Computed properties of Ba2TlNbO6 (Fm-3m)

This crystal was built from Ba2TlTaO6 (Fm-3m) by replacing Ta by Nb.

How was it computed?
Structure relaxed by HSE06 in the program VASP. Relaxed separately: r2SCAN (VASP), the machine-learned potential SevenNet-l3i5 and SCAN (VASP).

Computing times, on virtual CPUs of a shared Intel Xeon server
Method | k-points | One run
HSE06 (VASP) | 3×3×3 | 5.3 min on 6 CPUs
r2SCAN (VASP) | 6×6×6 | 3.6 min on 1 CPU
SCAN (VASP) | 6×6×6 | 2.6 min on 2 CPUs
SCAN+rVV10 (VASP) | 6×6×6 | 3.3 min on 2 CPUs
PBE0 (VASP) | 3×3×3 | 2.4 min on 16 CPUs
HSE06+BSE (VASP) | 5×5×5 | 13 min on 16 CPUs
SevenNet-l3i5 | n/a | under 1 s on 1 CPU
One run is the wall time to compute the 10-atom cell from scratch, at fixed geometry with those k-points, plus any analysis of its bands, orbitals and charges, which differs between methods. Semilocal runs correct the energies, forces and stresses of HSE06 (VASP) and PBE0 (VASP) for a coarse k-mesh, and a single run's time leaves them out. The time of a method with +BSE in its name includes its semilocal bands and screening, but not the run whose gap it borrows.

A machine-learned potential finds that this structure, once disturbed, distorts and gains at least 6 meV per atom. Spin-orbit coupling is left out of the properties listed below, though the crystal holds Tl. The HSE06 k-mesh is coarse, which can put its gap about 0.05 eV off.

Where are the atoms?
The crystal is cubic (Fm-3m). Its primitive cell in POSCAR format:
Ba2TlNbO6
1.0
0 4.1994 4.1994
4.1994 0 4.1994
4.1994 4.1994 0
O Ba Nb Tl
6 2 1 1
Direct
0.735 0.265 0.265
0.265 0.735 0.735
0.265 0.735 0.265
0.735 0.265 0.735
0.265 0.265 0.735
0.735 0.735 0.265
0.25 0.25 0.25
0.75 0.75 0.75
0.5 0.5 0.5
0 0 0

Nb has 6 O at 1.97 Å; Tl has 6 O at 2.23 Å.

What does the calculation predict?
Property | HSE06 | r2SCAN | SevenNet-l3i5 | SCAN
Band gap (eV) | 3.82 | 2.72 | n/a | 2.66
Formation energy (eV/atom) | −2.465 | −2.650 | n/a | −2.658
Volume per atom (Å³) | 14.81 | 15.00 | 15.71 | 14.93
Bulk modulus (GPa) | n/a | n/a | 117 | n/a
Harmonic-mean electron mass (m_e) | n/a | 0.327 | n/a | 0.324
Shear modulus (GPa) | n/a | n/a | 53 | n/a

In HSE06 the gap is indirect. Excitons were added by the Bethe-Salpeter equation (HSE06+BSE, in VASP), on r2SCAN bands moved rigidly to the gap of HSE06. The equation's k-mesh and limited bands can put its refractive index 5% off, or 10% near the absorption edge. HSE06's gap is often 1 to 3 eV too narrow in a wide-gap crystal, and about 1 eV in a thin film, which puts the excitons too low by as much, and an index up to 15% too high. In HSE06+BSE, the mean refractive index at 589 nm is 2.34.

What is known of its stability?
At 0 K, HSE06 finds it unstable, with imaginary vibration at the zone centre (down to 88i cm⁻¹).